Relaxed structures: Mg3ZnO4

A uniaxial stress strained Mg3ZnO4 along [111]. Positive strain is tensile. The atoms and the rest of the lattice relaxed, so that the only stress is the imposed one.

Mg3ZnO4 (Pm-3m), -1.5% uniaxial strain along [111], relaxed in r2SCAN (VASP):
{"group": "R-3m", "cell": {"a": 5.983, "c": 7.197}, "sites": [["Mg", "9e", 0, 0.5, 0], ["O", "3b", 0, 0, 0.5], ["O", "9d", 0, 0.5, 0.5], ["Zn", "3a", 0, 0, 0]]}

Mg3ZnO4 (Pm-3m), -1.5% uniaxial strain along [111], relaxed in PBEsol (Quantum ESPRESSO):
{"group": "R-3m", "cell": {"a": 6.0, "c": 7.216}, "sites": [["Mg", "9e", 0, 0.5, 0], ["O", "3b", 0, 0, 0.5], ["O", "9d", 0, 0.5, 0.5], ["Zn", "3a", 0, 0, 0]]}

Mg3ZnO4 (Pm-3m), -1.5% uniaxial strain along [111], relaxed in WC (SIESTA):
{"group": "R-3m", "cell": {"a": 6.028, "c": 7.249}, "sites": [["Mg", "9e", 0, 0.5, 0], ["O", "3b", 0, 0, 0.5], ["O", "9d", 0, 0.5, 0.5], ["Zn", "3a", 0, 0, 0]]}

Mg3ZnO4 (Pm-3m), -3% uniaxial strain along [111], relaxed in r2SCAN (VASP):
{"group": "R-3m", "cell": {"a": 6.002, "c": 7.087}, "sites": [["Mg", "9e", 0, 0.5, 0], ["O", "3b", 0, 0, 0.5], ["O", "9d", 0, 0.5, 0.5], ["Zn", "3a", 0, 0, 0]]}

Mg3ZnO4 (Pm-3m), -3% uniaxial strain along [111], relaxed in PBEsol (Quantum ESPRESSO):
{"group": "R-3m", "cell": {"a": 6.02, "c": 7.106}, "sites": [["Mg", "9e", 0, 0.5, 0], ["O", "3b", 0, 0, 0.5], ["O", "9d", 0, 0.5, 0.5], ["Zn", "3a", 0, 0, 0]]}

Mg3ZnO4 (Pm-3m), -3% uniaxial strain along [111], relaxed in WC (SIESTA):
{"group": "R-3m", "cell": {"a": 6.05, "c": 7.138}, "sites": [["Mg", "9e", 0, 0.5, 0], ["O", "3b", 0, 0, 0.5], ["O", "9d", 0, 0.5, 0.5], ["Zn", "3a", 0, 0, 0]]}

Mg3ZnO4 (Pm-3m), -4.5% uniaxial strain along [111], relaxed in r2SCAN (VASP):
{"group": "R-3m", "cell": {"a": 6.024, "c": 6.978}, "sites": [["Mg", "9e", 0, 0.5, 0], ["O", "3b", 0, 0, 0.5], ["O", "9d", 0, 0.5, 0.5], ["Zn", "3a", 0, 0, 0]]}

Mg3ZnO4 (Pm-3m), -4.5% uniaxial strain along [111], relaxed in PBEsol (Quantum ESPRESSO):
{"group": "R-3m", "cell": {"a": 6.042, "c": 6.996}, "sites": [["Mg", "9e", 0, 0.5, 0], ["O", "3b", 0, 0, 0.5], ["O", "9d", 0, 0.5, 0.5], ["Zn", "3a", 0, 0, 0]]}

Mg3ZnO4 (Pm-3m), -4.5% uniaxial strain along [111], relaxed in WC (SIESTA):
{"group": "R-3m", "cell": {"a": 6.07, "c": 7.028}, "sites": [["Mg", "9e", 0, 0.5, 0], ["O", "3b", 0, 0, 0.5], ["O", "9d", 0, 0.5, 0.5], ["Zn", "3a", 0, 0, 0]]}

Mg3ZnO4 (Pm-3m), -4.5% uniaxial strain along [111], other dimensions held, relaxed in r2SCAN (VASP):
{"group": "R-3m", "cell": {"a": 5.966, "c": 6.978}, "sites": [["Mg", "9e", 0, 0.5, 0], ["O", "3b", 0, 0, 0.5], ["O", "9d", 0, 0.5, 0.5], ["Zn", "3a", 0, 0, 0]]}

Mg3ZnO4 (Pm-3m), -4.5% uniaxial strain along [111], other dimensions held, relaxed in PBEsol (Quantum ESPRESSO):
{"group": "R-3m", "cell": {"a": 5.982, "c": 6.996}, "sites": [["Mg", "9e", 0, 0.5, 0], ["O", "3b", 0, 0, 0.5], ["O", "9d", 0, 0.5, 0.5], ["Zn", "3a", 0, 0, 0]]}

Mg3ZnO4 (Pm-3m), -4.5% uniaxial strain along [111], other dimensions held, relaxed in WC (SIESTA):
{"group": "R-3m", "cell": {"a": 6.009, "c": 7.028}, "sites": [["Mg", "9e", 0, 0.5, 0], ["O", "3b", 0, 0, 0.5], ["O", "9d", 0, 0.5, 0.5], ["Zn", "3a", 0, 0, 0]]}
